Relaxed structures: ZnSiO3

In ZnSiO3, one Si atom in 8 was replaced by Rh or W. All runs used one cell of 40 atoms, in which the atoms and the lattice relaxed.

ZnSiO3 (R-3), relaxed in LC-ωPBE:
{"group": "R-3", "cell": {"a": 4.733, "c": 13.725}, "sites": [["O", "18f", 0.0091, 0.3815, 0.9281], ["Si", "6c", 0, 0, 0.3396], ["Zn", "6c", 0, 0, 0.1311]]}

Rh substituting for Si in ZnSiO3 (R-3), 1 in 8, spin-polarized, relaxed in r2SCAN:
{"group": "R3", "cell": {"a": 9.604, "c": 13.774}, "sites": [["O", "9b", 0.0038, 0.3124, 0.0712], ["O", "9b", 0.0074, 0.8168, 0.0734], ["O", "9b", 0.0228, 0.8456, 0.7416], ["O", "9b", 0.024, 0.6689, 0.5964], ["O", "9b", 0.0304, 0.193, 0.5882], ["O", "9b", 0.1515, 0.4833, 0.5965], ["O", "9b", 0.1618, 0.0202, 0.262], ["O", "9b", 0.1714, 0.1447, 0.4058], ["Rh", "3a", 0, 0, 0.6579], ["Si", "3a", 0, 0, 0.3403], ["Si", "9b", 0.0002, 0.4992, 0.6607], ["Si", "9b", 0.1703, 0.8288, 0.6728], ["Zn", "3a", 0, 0, 0.1316], ["Zn", "3a", 0, 0, 0.8657], ["Zn", "9b", 0.0056, 0.5005, 0.131], ["Zn", "9b", 0.006, 0.5068, 0.8687]]}

Rh substituting for Si in ZnSiO3 (R-3), 1 in 8, spin-polarized, relaxed in PBEsol:
{"group": "R3", "cell": {"a": 9.619, "c": 13.757}, "sites": [["O", "9b", 0.0039, 0.3126, 0.0716], ["O", "9b", 0.0075, 0.8167, 0.0738], ["O", "9b", 0.0221, 0.8459, 0.7418], ["O", "9b", 0.0241, 0.6692, 0.5959], ["O", "9b", 0.0299, 0.192, 0.5881], ["O", "9b", 0.1514, 0.4829, 0.5961], ["O", "9b", 0.1616, 0.0202, 0.2615], ["O", "9b", 0.1715, 0.1448, 0.4061], ["Rh", "3a", 0, 0, 0.658], ["Si", "3a", 0, 0, 0.3401], ["Si", "9b", 0.0001, 0.4991, 0.6608], ["Si", "9b", 0.17, 0.8291, 0.6727], ["Zn", "3a", 0, 0, 0.131], ["Zn", "3a", 0, 0, 0.8659], ["Zn", "9b", 0.0058, 0.5008, 0.1307], ["Zn", "9b", 0.006, 0.5067, 0.8692]]}

Rh substituting for Si in ZnSiO3 (R-3), 1 in 8, spin-polarized, relaxed in r2SCAN+D3(BJ)-ATM:
{"group": "R3", "cell": {"a": 9.588, "c": 13.731}, "sites": [["O", "9b", 0.0039, 0.3124, 0.0714], ["O", "9b", 0.0074, 0.8169, 0.0735], ["O", "9b", 0.0229, 0.8456, 0.7418], ["O", "9b", 0.024, 0.669, 0.5962], ["O", "9b", 0.0302, 0.1929, 0.5881], ["O", "9b", 0.1514, 0.4833, 0.5963], ["O", "9b", 0.1618, 0.0202, 0.2618], ["O", "9b", 0.1714, 0.1448, 0.406], ["Rh", "3a", 0, 0, 0.6579], ["Si", "3a", 0, 0, 0.3405], ["Si", "9b", 0.0002, 0.4992, 0.6606], ["Si", "9b", 0.1703, 0.8288, 0.6728], ["Zn", "3a", 0, 0, 0.132], ["Zn", "3a", 0, 0, 0.8654], ["Zn", "9b", 0.0054, 0.5004, 0.1313], ["Zn", "9b", 0.006, 0.5068, 0.8683]]}

Rh substituting for Si in ZnSiO3 (R-3), 1 in 8, spin-polarized, relaxed in LC-ωPBE (doubtful: the run may have ended in a false, metastable or unconverged electronic or spin state):
{"group": "R3", "cell": {"a": 9.564, "c": 13.739}, "sites": [["O", "9b", 0.0038, 0.3125, 0.0711], ["O", "9b", 0.0072, 0.8166, 0.0733], ["O", "9b", 0.0227, 0.847, 0.7409], ["O", "9b", 0.0239, 0.669, 0.5964], ["O", "9b", 0.0301, 0.1907, 0.5888], ["O", "9b", 0.1509, 0.4826, 0.5964], ["O", "9b", 0.1618, 0.0201, 0.2619], ["O", "9b", 0.1713, 0.1449, 0.4056], ["Rh", "3a", 0, 0, 0.6586], ["Si", "3a", 0, 0, 0.34], ["Si", "9b", 0.1658, 0.3333, 0.9942], ["Si", "9b", 0.1701, 0.829, 0.6726], ["Zn", "3a", 0, 0, 0.1307], ["Zn", "3a", 0, 0, 0.8684], ["Zn", "9b", 0.0056, 0.5001, 0.1303], ["Zn", "9b", 0.0058, 0.5066, 0.8694]]}

W substituting for Si in ZnSiO3 (R-3), 1 in 8, spin-polarized, relaxed in r2SCAN:
{"group": "R3", "cell": {"a": 9.648, "c": 13.783}, "sites": [["O", "9b", 0.0039, 0.3124, 0.0708], ["O", "9b", 0.0087, 0.8187, 0.074], ["O", "9b", 0.0236, 0.6677, 0.5972], ["O", "9b", 0.0266, 0.8457, 0.7411], ["O", "9b", 0.0338, 0.1975, 0.5867], ["O", "9b", 0.1527, 0.4857, 0.5974], ["O", "9b", 0.1615, 0.0198, 0.2625], ["O", "9b", 0.1714, 0.1444, 0.4063], ["Si", "3a", 0, 0, 0.341], ["Si", "9b", 0.1655, 0.3334, 0.9943], ["Si", "9b", 0.1719, 0.8263, 0.6731], ["W", "3a", 0, 0, 0.6545], ["Zn", "3a", 0, 0, 0.1325], ["Zn", "3a", 0, 0, 0.8676], ["Zn", "9b", 0.0039, 0.5, 0.1298], ["Zn", "9b", 0.0074, 0.5077, 0.8682]]}

W substituting for Si in ZnSiO3 (R-3), 1 in 8, spin-polarized, relaxed in PBEsol:
{"group": "R3", "cell": {"a": 9.665, "c": 13.765}, "sites": [["O", "9b", 0.0038, 0.3125, 0.0711], ["O", "9b", 0.0092, 0.819, 0.0742], ["O", "9b", 0.0235, 0.6677, 0.5967], ["O", "9b", 0.0261, 0.8454, 0.7415], ["O", "9b", 0.0338, 0.1962, 0.5868], ["O", "9b", 0.1525, 0.4851, 0.5967], ["O", "9b", 0.1612, 0.0194, 0.2621], ["O", "9b", 0.1717, 0.1443, 0.4067], ["Si", "3a", 0, 0, 0.3408], ["Si", "9b", 0.1653, 0.3335, 0.9943], ["Si", "9b", 0.1715, 0.8262, 0.673], ["W", "3a", 0, 0, 0.6555], ["Zn", "3a", 0, 0, 0.132], ["Zn", "3a", 0, 0, 0.8679], ["Zn", "9b", 0.0043, 0.5003, 0.1294], ["Zn", "9b", 0.0068, 0.5074, 0.8688]]}

W substituting for Si in ZnSiO3 (R-3), 1 in 8, spin-polarized, relaxed in r2SCAN+D3(BJ)-ATM:
{"group": "R3", "cell": {"a": 9.633, "c": 13.738}, "sites": [["O", "9b", 0.004, 0.3124, 0.071], ["O", "9b", 0.0087, 0.8187, 0.0741], ["O", "9b", 0.0236, 0.6679, 0.597], ["O", "9b", 0.0268, 0.8458, 0.7414], ["O", "9b", 0.0336, 0.1976, 0.5867], ["O", "9b", 0.1527, 0.4857, 0.5971], ["O", "9b", 0.1615, 0.0198, 0.2623], ["O", "9b", 0.1715, 0.1446, 0.4065], ["Si", "3a", 0, 0, 0.3412], ["Si", "9b", 0.1655, 0.3334, 0.9942], ["Si", "9b", 0.172, 0.8264, 0.6732], ["W", "3a", 0, 0, 0.6543], ["Zn", "3a", 0, 0, 0.1328], ["Zn", "3a", 0, 0, 0.8671], ["Zn", "9b", 0.0036, 0.4999, 0.13], ["Zn", "9b", 0.0074, 0.5077, 0.8679]]}

W substituting for Si in ZnSiO3 (R-3), 1 in 8, spin-polarized, relaxed in LC-ωPBE (doubtful: the run may have ended in a false, metastable or unconverged electronic or spin state):
{"group": "R3", "cell": {"a": 9.613, "c": 13.747}, "sites": [["O", "9b", 0.0035, 0.3124, 0.0706], ["O", "9b", 0.0089, 0.8185, 0.0742], ["O", "9b", 0.0232, 0.6675, 0.5976], ["O", "9b", 0.0263, 0.8461, 0.741], ["O", "9b", 0.0341, 0.1974, 0.5862], ["O", "9b", 0.1527, 0.4857, 0.5977], ["O", "9b", 0.1615, 0.0197, 0.2625], ["O", "9b", 0.1714, 0.1441, 0.4062], ["Si", "3a", 0, 0, 0.3406], ["Si", "9b", 0.1654, 0.3336, 0.9946], ["Si", "9b", 0.1716, 0.8262, 0.673], ["W", "3a", 0, 0, 0.6544], ["Zn", "3a", 0, 0, 0.1314], ["Zn", "3a", 0, 0, 0.8695], ["Zn", "9b", 0.0045, 0.5001, 0.1288], ["Zn", "9b", 0.0077, 0.5081, 0.869]]}
